Relaxed structures: Sn3Si3N8

One point defect at a time was put into Sn3Si3N8: Si-on-Sn antisite (site 2 of 3); Xe interstitial. The perfect cell has 28 atoms. Its lattice was held, and the atoms relaxed.

Sn3Si3N8 (Pm), relaxed in rev-vdW-DF2 (CP2K):
{"group": "Pm", "cell": {"a": 8.264, "b": 3.175, "c": 8.279, "beta": 119.03}, "sites": [["N", "1a", 0.2852, 0, 0.9979], ["N", "1a", 0.3129, 0, 0.6757], ["N", "1a", 0.7242, 0, 0.6624], ["N", "1a", 0.941, 0, 0.2751], ["N", "1b", 0.028, 0.5, 0.6921], ["N", "1b", 0.3492, 0.5, 0.3632], ["N", "1b", 0.6558, 0.5, 0.0047], ["N", "1b", 0.6977, 0.5, 0.3525], ["Si", "1a", 0.1574, 0, 0.7588], ["Si", "1b", 0.7832, 0.5, 0.5926], ["Si", "1b", 0.8258, 0.5, 0.2382], ["Sn", "1a", 0.2251, 0, 0.4004], ["Sn", "1a", 0.5962, 0, 0.8303], ["Sn", "1b", 0.4184, 0.5, 0.1561]]}

A neutral Si-on-Sn antisite (site 2 of 3) in Sn3Si3N8 (Pm), 28-atom cell, relaxed in r2SCAN (VASP):
28
Lattice="0 -6.2833 0 8.207 0 -0.0669 4.0454 3.1417 7.1681" pbc="T T T"
N 2.655 -4.697 0.006
N 2.655 -1.586 0.006
N 5.735 0 -0.047
Sn 5.51 -4.73 1.166
Sn 5.51 -1.554 1.166
Si 2.375 -4.715 1.722
Si 2.375 -1.568 1.722
N 1.656 -3.142 2.092
N 1.499 0 2.13
N 7.161 -4.882 2.373
N 7.161 -1.401 2.373
N 3.937 -4.742 2.497
N 3.937 -1.541 2.497
Si 8.078 0 2.816
Sn 8.036 -3.142 2.883
Si 4.147 -1.559 4.238
Si 4.147 1.559 4.238
N 8.347 0 4.567
N 4.953 -3.142 4.668
N 4.942 0 4.722
N 8.313 -3.142 4.862
N 10.757 -1.573 4.932
N 10.757 1.573 4.932
Si 9.921 0 5.35
Si 9.942 -3.142 5.423
Sn 6.714 0 5.868
Sn 6.601 -3.142 5.963
N 9.664 0 7.084

A neutral Si-on-Sn antisite (site 2 of 3) in Sn3Si3N8 (Pm), 28-atom cell, relaxed in PBEsol (VASP):
28
Lattice="0 -6.2799 0 8.2012 0 -0.0937 4.0189 3.1399 7.1445" pbc="T T T"
N 2.679 -4.695 0.004
N 2.679 -1.585 0.004
Sn 5.474 -4.727 1.135
Sn 5.474 -1.553 1.135
Si 2.357 -4.714 1.72
Si 2.357 -1.566 1.72
N 1.629 -3.14 2.083
N 1.477 0 2.117
N 7.122 -4.878 2.345
N 7.122 -1.402 2.345
N 3.926 -4.74 2.487
N 3.926 -1.54 2.487
Sn 7.999 -3.14 2.843
Si 8.045 0 2.778
Si 4.148 -1.558 4.227
Si 4.148 1.558 4.227
N 8.326 0 4.527
N 4.948 -3.14 4.655
N 4.938 0 4.714
N 8.292 -3.14 4.819
N 10.743 -1.572 4.888
N 10.743 1.572 4.888
Si 9.906 0 5.302
Si 9.927 -3.14 5.372
Sn 6.714 0 5.842
Sn 6.597 -3.14 5.937
N 9.629 0 7.036
N 9.754 -3.14 7.074

A neutral Si-on-Sn antisite (site 2 of 3) in Sn3Si3N8 (Pm), 28-atom cell, relaxed in rev-vdW-DF2 (CP2K):
28
Lattice="0 -6.3508 0 8.2635 0 -0.0658 4.0745 3.1754 7.2065" pbc="T T T"
N 2.701 -4.75 0.023
N 2.701 -1.601 0.023
Sn 5.547 -4.783 1.15
Sn 5.547 -1.568 1.15
Si 2.382 -4.764 1.747
Si 2.382 -1.586 1.747
N 1.661 -3.175 2.114
N 1.5 0 2.149
N 7.185 -4.936 2.416
N 7.185 -1.415 2.416
N 3.961 -4.795 2.507
N 3.961 -1.556 2.507
Si 8.117 0 2.832
Sn 8.076 -3.175 2.907
Si 4.185 -1.576 4.255
Si 4.185 1.576 4.255
N 8.41 0 4.587
N 4.996 -3.175 4.678
N 4.974 0 4.741
N 8.374 -3.175 4.897
N 10.835 -1.591 4.942
N 10.835 1.591 4.942
Si 10.019 -3.175 5.437
Si 10 0 5.36
Sn 6.761 0 5.914
Sn 6.644 -3.175 6.019
N 9.879 -3.175 7.149
N 9.733 0 7.107

A neutral Xe interstitial in Sn3Si3N8 (Pm), 28-atom cell, relaxed in r2SCAN (VASP):
29
Lattice="0 -6.2833 0 8.207 0 -0.0669 4.0454 3.1417 7.1681" pbc="T T T"
N 5.789 -6.264 -0.021
Xe 8.15 -4.182 0.026
N 2.484 -1.632 0.072
N 2.896 -4.735 0.152
Sn 5.173 -4.714 1.105
Sn 5.343 -1.587 1.071
Si 2.3 -1.602 1.803
Si 2.34 -4.718 1.854
N 1.553 -0.003 2.103
N 1.602 -3.159 2.302
N 6.937 -1.656 2.257
N 3.879 -1.577 2.486
N 3.842 -4.733 2.62
N 6.621 -4.693 2.615
Sn 7.834 0.016 2.721
Sn 7.892 -3.193 3.004
Si 4.102 -1.574 4.207
Si 4.138 1.538 4.304
N 4.963 -0.036 4.667
N 8.241 -0.028 4.676
N 4.875 -3.132 4.769
N 10.639 -1.582 4.818
N 8.235 -3.184 4.964
N 10.715 1.535 4.984
Si 9.817 -0.014 5.325
Si 9.894 -3.158 5.425
Sn 6.704 -0.037 5.957
Sn 6.52 -3.153 6.066
N 9.383 -0.005 7.01

A neutral Xe interstitial in Sn3Si3N8 (Pm), 28-atom cell, relaxed in PBEsol (VASP):
29
Lattice="0 -6.2799 0 8.2012 0 -0.0937 4.0189 3.1399 7.1445" pbc="T T T"
N 5.834 -6.258 -0.032
Xe 8.14 -4.154 0.001
N 2.895 -4.732 0.147
N 2.499 -1.636 0.07
Sn 5.309 -1.586 1.035
Sn 5.149 -4.712 1.07
Si 2.311 -4.713 1.849
Si 2.281 -1.602 1.806
N 1.525 -0.005 2.086
N 1.579 -3.155 2.314
N 6.878 -1.66 2.259
N 3.87 -1.576 2.474
N 3.829 -4.735 2.6
N 6.574 -4.684 2.607
Sn 7.792 0.02 2.657
Sn 7.859 -3.19 2.985
Si 4.108 -1.573 4.197
Si 4.144 1.533 4.285
N 8.224 -0.032 4.609
N 4.964 -0.039 4.658
N 4.865 -3.132 4.757
N 10.628 -1.583 4.767
N 8.216 -3.186 4.945
N 10.708 1.531 4.937
Si 9.807 -0.016 5.262
Si 9.89 -3.158 5.378
Sn 6.718 -0.035 5.923
Sn 6.499 -3.153 6.045
N 9.328 -0.006 6.946
